Relaxed structures: HgAlInS2Se2

In HgAlInS2Se2, one Hg atom in 5 was replaced by Ga, Ag or Sb. All runs used one cell of 35 atoms, in which the atoms and the lattice relaxed.

Ga substituting for Hg in HgAlInS2Se2 (C2), 1 in 5, relaxed in PBE:
{"group": "C2", "cell": {"a": 18.042, "b": 11.444, "c": 12.624, "beta": 134.2}, "sites": [["Al", "2b", 0, 0.1064, 0.5], ["Al", "4c", 0.0997, 0.6012, 0.3046], ["Al", "4c", 0.2029, 0.1116, 0.1019], ["Ga", "2b", 0, 0.6034, 0.5], ["Hg", "4c", 0.0958, 0.0979, 0.2944], ["Hg", "4c", 0.1986, 0.6036, 0.1043], ["In", "2a", 0, 0.8464, 0], ["In", "4c", 0.0962, 0.3451, 0.7977], ["In", "4c", 0.2015, 0.8494, 0.6052], ["S", "4c", 0.0492, 0.7158, 0.3984], ["S", "4c", 0.0528, 0.2262, 0.4192], ["S", "4c", 0.1482, 0.7282, 0.2233], ["S", "4c", 0.1488, 0.2276, 0.1822], ["S", "4c", 0.2491, 0.7304, 0.9866], ["Se", "4c", 0.0308, 0.47, 0.8927], ["Se", "4c", 0.0757, 0.9692, 0.917], ["Se", "4c", 0.1313, 0.9717, 0.6945], ["Se", "4c", 0.1546, 0.4824, 0.6956], ["Se", "4c", 0.2345, 0.4667, 0.4972]]}

Ag substituting for Hg in HgAlInS2Se2 (C2), 1 in 5, spin-polarized, relaxed in PBE:
{"group": "C2", "cell": {"a": 18.239, "b": 11.193, "c": 12.711, "beta": 134.14}, "sites": [["Ag", "2a", 0, 0.5838, 0], ["Al", "2a", 0, 0.0946, 0], ["Al", "4c", 0.1017, 0.5965, 0.4051], ["Al", "4c", 0.1974, 0.0919, 0.7988], ["Hg", "4c", 0.1001, 0.0995, 0.3992], ["Hg", "4c", 0.2008, 0.6018, 0.8026], ["In", "2b", 0, 0.3539, 0.5], ["In", "4c", 0.0988, 0.8484, 0.9023], ["In", "4c", 0.1991, 0.3569, 0.2992], ["S", "4c", 0.0503, 0.972, 0.1836], ["S", "4c", 0.0519, 0.4808, 0.2181], ["S", "4c", 0.1481, 0.9719, 0.6137], ["S", "4c", 0.1512, 0.4727, 0.5873], ["S", "4c", 0.2471, 0.9707, 0.9832], ["Se", "4c", 0.0319, 0.7321, 0.6699], ["Se", "4c", 0.0673, 0.2318, 0.7291], ["Se", "4c", 0.1312, 0.2327, 0.0708], ["Se", "4c", 0.1642, 0.7168, 0.1239], ["Se", "4c", 0.2328, 0.7324, 0.4725]]}

Sb substituting for Hg in HgAlInS2Se2 (C2), 1 in 5, relaxed in PBE:
{"group": "C2", "cell": {"a": 18.242, "b": 11.132, "c": 13.005, "beta": 133.78}, "sites": [["Al", "2a", 0, 0.1021, 0], ["Al", "4c", 0.1053, 0.5976, 0.4184], ["Al", "4c", 0.1991, 0.0878, 0.7978], ["Hg", "4c", 0.0959, 0.1035, 0.3946], ["Hg", "4c", 0.2034, 0.6039, 0.8109], ["In", "2b", 0, 0.3553, 0.5], ["In", "4c", 0.0909, 0.8512, 0.8915], ["In", "4c", 0.2032, 0.3532, 0.3091], ["S", "4c", 0.0515, 0.98, 0.1814], ["S", "4c", 0.0571, 0.4696, 0.2459], ["S", "4c", 0.1503, 0.9756, 0.6135], ["S", "4c", 0.153, 0.4764, 0.5963], ["S", "4c", 0.2428, 0.9705, 0.9775], ["Sb", "2a", 0, 0.5454, 0], ["Se", "4c", 0.0315, 0.7349, 0.6693], ["Se", "4c", 0.0725, 0.2333, 0.7282], ["Se", "4c", 0.1322, 0.2431, 0.0764], ["Se", "4c", 0.1528, 0.7118, 0.1087], ["Se", "4c", 0.2322, 0.7313, 0.4713]]}
